Relaxed structures: Ti2NbMoN4

A uniaxial stress strained Ti2NbMoN4 along [1-100]. Positive strain is tensile. The atoms and the rest of the lattice relaxed, so that the only stress is the imposed one.

Ti2NbMoN4 (P3m1), -0.5% uniaxial strain along [1-100], relaxed in PBE (VASP):
{"group": "Cm", "cell": {"a": 4.995, "b": 2.904, "c": 11.19, "beta": 90.0}, "sites": [["Mo", "2a", 0.0004, 0, 0.2441], ["N", "2a", 0.1656, 0.5, 0.8789], ["N", "2a", 0.1659, 0.5, 0.6343], ["N", "2a", 0.3338, 0, 0.122], ["N", "2a", 0.334, 0, 0.3648], ["Nb", "2a", 0.0001, 0, 0.505], ["Ti", "2a", 0.0002, 0, 0.7556], ["Ti", "2a", 0.4999, 0.5, 0.9953]]}

Ti2NbMoN4 (P3m1), +0.5% uniaxial strain along [1-100], relaxed in PBE (VASP):
{"group": "Cm", "cell": {"a": 5.045, "b": 2.892, "c": 11.175, "beta": 90.0}, "sites": [["Mo", "2a", 0.0005, 0, 0.7559], ["N", "2a", 0.1672, 0.5, 0.8781], ["N", "2a", 0.1674, 0.5, 0.6351], ["N", "2a", 0.3323, 0, 0.1209], ["N", "2a", 0.3325, 0, 0.3657], ["Nb", "2a", 0.0001, 0, 0.4951], ["Ti", "2a", 0.0002, 0, 0.2444], ["Ti", "2a", 0.4999, 0.5, 0.0047]]}

Ti2NbMoN4 (P3m1), +1% uniaxial strain along [1-100], relaxed in PBE (VASP):
{"group": "Cm", "cell": {"a": 5.07, "b": 2.887, "c": 11.167, "beta": 90.0}, "sites": [["Mo", "2a", 0.001, 0, 0.7559], ["N", "2a", 0.1676, 0.5, 0.8782], ["N", "2a", 0.1681, 0.5, 0.6351], ["N", "2a", 0.3313, 0, 0.1209], ["N", "2a", 0.3317, 0, 0.3658], ["Nb", "2a", 0.0002, 0, 0.4951], ["Ti", "2a", 0.0003, 0, 0.2444], ["Ti", "2a", 0.4998, 0.5, 0.0047]]}

Ti2NbMoN4 (P3m1), +1% uniaxial strain along [1-100], other dimensions held, relaxed in PBE (VASP):
{"group": "Cm", "cell": {"a": 5.07, "b": 2.898, "c": 11.182, "beta": 90.0}, "sites": [["Mo", "2a", 0.0007, 0, 0.2441], ["N", "2a", 0.1673, 0.5, 0.122], ["N", "2a", 0.1676, 0.5, 0.3649], ["N", "2a", 0.3319, 0, 0.8792], ["N", "2a", 0.3322, 0, 0.6341], ["Nb", "2a", 0.0001, 0, 0.5048], ["Ti", "2a", 0.0002, 0, 0.7556], ["Ti", "2a", 0.4998, 0.5, 0.9953]]}
